Ta2VSi2Ge (Cmmm)

Ta2VSi2Ge was built from Ti2VSi2Ge (Amm2; itself made from TiSi by substitution) by replacing Ti by Ta.

How was it computed?
Structure relaxed by r2SCAN in a DFT program. Relaxed separately: PBEsol.

Computing times, on virtual CPUs of a shared Intel Xeon server
Method | k-points | One run
r2SCAN | 4×15×15 | 2.5 min on 1 CPU
PBEsol | 4×15×15 | 60 s on 1 CPU
HSE06 | 3×12×12 | 74 s on 4 CPUs
HSE03 | 3×12×12 | 48 s on 4 CPUs
One run is the wall time to compute the 6-atom cell from scratch, at fixed geometry with those k-points, plus any analysis of its bands, orbitals and charges, which differs between methods.

A machine-learned potential finds that this structure, once disturbed, distorts and gains at least 63 meV per atom. The plasma energy is the unscreened one, from the bands' slopes on the Fermi surface, which was sampled on a fine grid of its own, and not on the k-mesh. It is not the plasmon's energy, which is shifted by transitions between bands. Among metals that have been measured, Drude fits to optical data mostly come within 10% of such values for simple and noble metals. They are up to about 40% lower for transition metals and their compounds, and lower still for strongly correlated ones. The mean over directions is a root mean square. Spin-orbit coupling can matter with Ta: in tests on metals with 5d elements, it lowered the plasma energy by 5% typically and 17% at most. The product ρλ of resistivity and mean free path follows from the Fermi surface alone, which was sampled on a fine grid of its own, and not on the k-mesh. It assumes one mean free path λ for all electrons, and gives neither ρ nor λ by itself. The smaller it is, the less resistivity a thin film's or wire's surfaces add. As a guide to real films it is rough: among metals that have been measured, fits to resistivity against thickness match it for some, and are larger for most, at times tenfold. The mean over directions is a harmonic one. Spin-orbit coupling can matter with Ta: in tests on W and Pt, it raised ρλ by 10 to 25%.

What does the calculation predict?
Formation energy (eV/atom): r2SCAN gives −0.166, PBEsol gives −0.244
Volume per atom (Å³): r2SCAN gives 15.09, PBEsol gives 14.90
Drude plasma energy (mean over directions), in eV: r2SCAN gives 6.13, PBEsol gives 6.10
Resistivity times mean free path, ρλ (mean over directions), in 10⁻¹⁶ Ω m²: r2SCAN gives 9.18, PBEsol gives 8.73

It has no band gap in r2SCAN, and the states at the Fermi level are mainly V d and Ta d. It has none in HSE06 or HSE03 either.

What is known of its stability?
At 0 K, PBEsol finds it unstable, with imaginary vibration at the zone centre (down to 99i cm⁻¹).

Where are the atoms?
The crystal is orthorhombic, Cmmm (No. 65), with a = 3.489 Å, b = 4.620 Å, c = 11.237 Å. Its sites are Si 4k (0, 0, 0.1514); Ta 4l (0, 1/2, 0.3208); V 2b (0, 1/2, 0); Ge 2d (0, 0, 1/2).